Crystal record: Sr5Rh12Co2C10 (Fmmm)

The starting structure is that of Sr5Rh14B10 (Fmmm), with the Rh on one of its sites replaced by Co, and B replaced by C.

Method
VASP relaxed the atoms and the lattice in PBE, with PBE PAW potentials (C, Co, Sr_sv, Rh_pv), a 520 eV cutoff, Gaussian smearing of 0.1 eV and 6×6×6 k-points along the computed cell's own vectors. The spins are collinear and spin–orbit coupling is left out, so no moment has an orbital part. An atom's moment is the part within a sphere round it, so the atoms' moments needn't add up to the cell's.

Computing times, on virtual CPUs of a shared server
Method | k-points | Work | Runs | Total CPU time
PBE (VASP) | 6×6×6 | 1 cell of 29 atoms, relaxed | 4 | 16 h
A total includes any relaxation, mostly from another method's geometry, and further runs for band edges, spin states, other properties or references, whose cells and meshes can differ.

A machine-learned potential finds that the relaxed structure, once disturbed, distorts and gains about 54 meV per atom or more. The PBE formation energy is against the pure elements, each relaxed by the same method, and has no fitted corrections. In a test on known compounds, such values lay typically 0.05 eV per atom from measured enthalpies, and over 0.18 in one case of ten.

Structure
The crystal is orthorhombic (Fmmm). Its 29-atom cell in fractional coordinates:
a, b, c = 5.467, 5.516, 14.815 Å; α, β, γ = 84.75°, 100.63°, 119.7°
C 0.9562 0.3146 0.5977
C 0.0438 0.6854 0.4023
C 0.3585 0.3146 0.4023
C 0.6415 0.6854 0.5977
C 0.0444 0.2942 0.7945
C 0.9556 0.7058 0.2055
C 0.2498 0.2942 0.2055
C 0.7502 0.7058 0.7945
C 0.1781 0.3562 0
C 0.8219 0.6438 0
Co 0.1621 0 0.3241
Co 0.8379 0 0.6759
Sr 0.2864 0 0.5729
Sr 0.7136 0 0.4271
Sr 0.3937 0 0.7873
Sr 0.6063 0 0.2127
Sr 0.5 0 0
Rh 0.25 0.5 0.5
Rh 0.75 0.5 0.5
Rh 0.3438 0.5 0.6876
Rh 0.1562 0.5 0.3124
Rh 0.6562 0.5 0.3124
Rh 0.8438 0.5 0.6876
Rh 0.442 0.5 0.8841
Rh 0.058 0.5 0.1159
Rh 0.558 0.5 0.1159
Rh 0.942 0.5 0.8841
Rh 0.0472 0 0.0944
Rh 0.9528 0 0.9056

Spin moments in μB, in the same order of atoms:
PBE: 0.00 0.00 0.00 0.00 0.00 0.00 0.00 0.00 0.00 0.00 0.00 0.00 0.00 0.00 0.00 0.00 0.00 0.00 0.00 0.00 0.00 0.00 0.00 0.00 0.00 0.00 0.00 0.00 0.00

Results
Net spin moment of the 29-atom cell: PBE gives 0.00 μB
Formation energy: PBE gives 0.150 eV/atom
Volume: PBE gives 13.15 Å³ per atom

In PBE the state given has no atom with a moment of 0.1 μB or more, and no gap or one of under 0.1 eV. Its spins started with sizes of 2.5 μB on Co. The crystal was first relaxed from a start with parallel spins, and one other pattern of signs was then tried at that geometry. That ended with much the same moments as the first. An order that wasn't tried may lie lower. The relaxation kept the symmetry of the atoms and their starting spins. Any distortions of under 0.02 Å were then averaged out.

As the formation energy is positive, the crystal is unstable against its elements in this method.